Relaxed structures: NbW2MoCo8

In NbW2MoCo8, one W atom in 4 was replaced by Ti, V or Bi. All runs used one cell of 24 atoms, in which the atoms and the lattice relaxed.

NbW2MoCo8 (P-4m2), spin-polarized, relaxed in r2SCAN:
{"group": "P-4m2", "cell": {"a": 4.731, "c": 6.702}, "sites": [["Co", "4j", 0, 0.2488, 0.3737], ["Co", "4k", 0.2493, 0.5, 0.1236], ["Mo", "1a", 0, 0, 0], ["Nb", "1c", 0.5, 0.5, 0.5], ["W", "2g", 0, 0.5, 0.7577]]}

NbW2MoCo8 (P-4m2), spin-polarized, relaxed in PBEsol:
{"group": "P-4m2", "cell": {"a": 4.641, "c": 6.567}, "sites": [["Co", "4j", 0, 0.2479, 0.375], ["Co", "4k", 0.2488, 0.5, 0.125], ["Mo", "1a", 0, 0, 0], ["Nb", "1c", 0.5, 0.5, 0.5], ["W", "2g", 0, 0.5, 0.7639]]}

Ti substituting for W in NbW2MoCo8 (P-4m2), 1 in 4, spin-polarized, relaxed in r2SCAN:
{"group": "Fmm2", "cell": {"a": 9.459, "b": 9.465, "c": 13.418}, "sites": [["Co", "8c", 0, 0.1247, 0.6891], ["Co", "8c", 0, 0.1248, 0.1874], ["Co", "8d", 0.1251, 0, 0.0618], ["Co", "8d", 0.1256, 0, 0.5637], ["Co", "16e", 0.125, 0.2499, 0.8123], ["Co", "16e", 0.2496, 0.1244, 0.9369], ["Mo", "8d", 0.2444, 0, 0.2475], ["Nb", "8c", 0, 0.2446, 0.5024], ["Ti", "4a", 0, 0, 0.869], ["W", "4a", 0, 0, 0.3707], ["W", "8b", 0.25, 0.25, 0.1297]]}

Ti substituting for W in NbW2MoCo8 (P-4m2), 1 in 4, spin-polarized, relaxed in PBEsol:
{"group": "Fmm2", "cell": {"a": 9.286, "b": 9.291, "c": 13.139}, "sites": [["Co", "8c", 0, 0.1264, 0.4373], ["Co", "8c", 0, 0.1264, 0.9373], ["Co", "8d", 0.1247, 0, 0.3122], ["Co", "8d", 0.1248, 0, 0.8128], ["Co", "16e", 0.1243, 0.2499, 0.0624], ["Co", "16e", 0.2491, 0.126, 0.1877], ["Mo", "8c", 0, 0.2461, 0.2519], ["Nb", "8d", 0.249, 0, 0.9991], ["Ti", "4a", 0, 0, 0.6318], ["W", "4a", 0, 0, 0.1308], ["W", "8b", 0.25, 0.25, 0.368]]}

V substituting for W in NbW2MoCo8 (P-4m2), 1 in 4, spin-polarized, relaxed in r2SCAN:
{"group": "Fmm2", "cell": {"a": 9.444, "b": 9.453, "c": 13.379}, "sites": [["Co", "8c", 0, 0.1247, 0.9363], ["Co", "8c", 0, 0.1261, 0.4375], ["Co", "8d", 0.1241, 0, 0.3121], ["Co", "8d", 0.1254, 0, 0.8113], ["Co", "16e", 0.1241, 0.2496, 0.0629], ["Co", "16e", 0.2496, 0.125, 0.6881], ["Mo", "8c", 0, 0.2496, 0.2502], ["Nb", "8d", 0.2489, 0, 0.5003], ["V", "4a", 0, 0, 0.6295], ["W", "4a", 0, 0, 0.1291], ["W", "8b", 0.25, 0.25, 0.3709]]}

V substituting for W in NbW2MoCo8 (P-4m2), 1 in 4, spin-polarized, relaxed in PBEsol:
{"group": "Fmm2", "cell": {"a": 9.259, "b": 9.272, "c": 13.111}, "sites": [["Co", "8c", 0, 0.1255, 0.9373], ["Co", "8c", 0, 0.1264, 0.4369], ["Co", "8d", 0.1241, 0, 0.812], ["Co", "8d", 0.1246, 0, 0.3118], ["Co", "16e", 0.1236, 0.2494, 0.5622], ["Co", "16e", 0.2494, 0.1255, 0.6872], ["Mo", "8c", 0, 0.2495, 0.2489], ["Nb", "8d", 0.2458, 0, 0.5016], ["V", "4a", 0, 0, 0.6377], ["W", "4a", 0, 0, 0.1308], ["W", "8b", 0.25, 0.25, 0.3686]]}

Bi substituting for W in NbW2MoCo8 (P-4m2), 1 in 4, spin-polarized, relaxed in r2SCAN:
{"group": "Fmm2", "cell": {"a": 9.53, "b": 9.559, "c": 13.501}, "sites": [["Bi", "4a", 0, 0, 0.6265], ["Co", "8c", 0, 0.1251, 0.9355], ["Co", "8c", 0, 0.1283, 0.4354], ["Co", "8d", 0.1239, 0, 0.3124], ["Co", "8d", 0.1273, 0, 0.814], ["Co", "16e", 0.1254, 0.2443, 0.0617], ["Co", "16e", 0.2471, 0.1264, 0.1895], ["Mo", "8c", 0, 0.2402, 0.2558], ["Nb", "8d", 0.2417, 0, 0.9957], ["W", "4a", 0, 0, 0.1298], ["W", "8b", 0.25, 0.25, 0.3706]]}

Bi substituting for W in NbW2MoCo8 (P-4m2), 1 in 4, spin-polarized, relaxed in PBEsol:
{"group": "Fmm2", "cell": {"a": 9.338, "b": 9.367, "c": 13.239}, "sites": [["Bi", "4a", 0, 0, 0.6275], ["Co", "8c", 0, 0.1262, 0.9355], ["Co", "8c", 0, 0.1304, 0.4348], ["Co", "8d", 0.1239, 0, 0.3134], ["Co", "8d", 0.1291, 0, 0.8161], ["Co", "16e", 0.1263, 0.2404, 0.0601], ["Co", "16e", 0.2437, 0.1276, 0.1905], ["Mo", "8c", 0, 0.2411, 0.2548], ["Nb", "8d", 0.2424, 0, 0.9959], ["W", "4a", 0, 0, 0.1305], ["W", "8b", 0.25, 0.25, 0.3693]]}
